Relaxed structures: Sc2S3

In Sc2S3, every Sc atom was replaced by Al, Y, In or Lu. Each began in the structure of Sc2S3, and the atoms and the lattice relaxed within its symmetry.

Sc2S3 (R-3), relaxed in r2SCAN+rVV10:
{"group": "R-3", "cell": {"a": 6.399, "c": 18.166}, "sites": [["S", "18f", 0.0118, 0.6547, 0.7544], ["Sc", "3a", 0, 0, 0], ["Sc", "3b", 0, 0, 0.5], ["Sc", "6c", 0, 0, 0.1814]]}

Al2S3 (R-3), relaxed in r2SCAN+rVV10:
{"group": "R-3", "cell": {"a": 5.987, "c": 16.912}, "sites": [["Al", "3a", 0, 0, 0], ["Al", "3b", 0, 0, 0.5], ["Al", "6c", 0, 0, 0.1798], ["S", "18f", 0.0103, 0.3542, 0.7544]]}

Y2S3 (R-3), relaxed in r2SCAN:
{"group": "R-3", "cell": {"a": 6.89, "c": 19.337}, "sites": [["S", "18f", 0.017, 0.703, 0.0909], ["Y", "3a", 0, 0, 0], ["Y", "3b", 0, 0, 0.5], ["Y", "6c", 0, 0, 0.1878]]}

Y2S3 (R-3), relaxed in PBEsol:
{"group": "R-3", "cell": {"a": 6.817, "c": 19.152}, "sites": [["S", "18f", 0.0178, 0.7038, 0.0908], ["Y", "3a", 0, 0, 0], ["Y", "3b", 0, 0, 0.5], ["Y", "6c", 0, 0, 0.1877]]}

Y2S3 (R-3), relaxed in r2SCAN+rVV10:
{"group": "R-3", "cell": {"a": 6.867, "c": 19.227}, "sites": [["S", "18f", 0.0172, 0.7021, 0.0904], ["Y", "3a", 0, 0, 0], ["Y", "3b", 0, 0, 0.5], ["Y", "6c", 0, 0, 0.1879]]}

In2S3 (R-3), relaxed in r2SCAN:
{"group": "R-3", "cell": {"a": 6.561, "c": 18.603}, "sites": [["In", "3a", 0, 0, 0], ["In", "3b", 0, 0, 0.5], ["In", "6c", 0, 0, 0.1847], ["S", "18f", 0.0137, 0.3613, 0.7557]]}

In2S3 (R-3), relaxed in PBEsol:
{"group": "R-3", "cell": {"a": 6.525, "c": 18.564}, "sites": [["In", "3a", 0, 0, 0], ["In", "3b", 0, 0, 0.5], ["In", "6c", 0, 0, 0.184], ["S", "18f", 0.0137, 0.6518, 0.7557]]}

In2S3 (R-3), relaxed in r2SCAN+rVV10:
{"group": "R-3", "cell": {"a": 6.533, "c": 18.47}, "sites": [["In", "3a", 0, 0, 0], ["In", "3b", 0, 0, 0.5], ["In", "6c", 0, 0, 0.1848], ["S", "18f", 0.0121, 0.6522, 0.7549]]}

Lu2S3 (R-3), relaxed in r2SCAN:
{"group": "R-3", "cell": {"a": 6.697, "c": 18.944}, "sites": [["Lu", "3a", 0, 0, 0], ["Lu", "3b", 0, 0, 0.5], ["Lu", "6c", 0, 0, 0.185], ["S", "18f", 0.0148, 0.317, 0.0896]]}

Lu2S3 (R-3), relaxed in PBEsol:
{"group": "R-3", "cell": {"a": 6.631, "c": 18.8}, "sites": [["Lu", "3a", 0, 0, 0], ["Lu", "3b", 0, 0, 0.5], ["Lu", "6c", 0, 0, 0.1847], ["S", "18f", 0.0155, 0.6979, 0.0894]]}

Lu2S3 (R-3), relaxed in r2SCAN+rVV10:
{"group": "R-3", "cell": {"a": 6.668, "c": 18.834}, "sites": [["Lu", "3a", 0, 0, 0], ["Lu", "3b", 0, 0, 0.5], ["Lu", "6c", 0, 0, 0.1849], ["S", "18f", 0.0148, 0.6965, 0.089]]}

Y2S3 (R-3), held on the lattice of Sc2S3, relaxed in r2SCAN:
{"group": "R-3", "cell": {"a": 6.424, "c": 18.256}, "sites": [["S", "18f", 0.001, 0.3495, 0.7496], ["Y", "3a", 0, 0, 0], ["Y", "3b", 0, 0, 0.5], ["Y", "6c", 0, 0, 0.183]]}

Y2S3 (R-3), held on the lattice of Sc2S3, relaxed in PBEsol:
{"group": "R-3", "cell": {"a": 6.348, "c": 18.099}, "sites": [["S", "18f", 0.0017, 0.3476, 0.2515], ["Y", "3a", 0, 0, 0], ["Y", "3b", 0, 0, 0.5], ["Y", "6c", 0, 0, 0.1813]]}

Y2S3 (R-3), held on the lattice of Sc2S3, relaxed in r2SCAN+rVV10:
{"group": "R-3", "cell": {"a": 6.4, "c": 18.165}, "sites": [["S", "18f", 0.0009, 0.3479, 0.2512], ["Y", "3a", 0, 0, 0], ["Y", "3b", 0, 0, 0.5], ["Y", "6c", 0, 0, 0.1823]]}
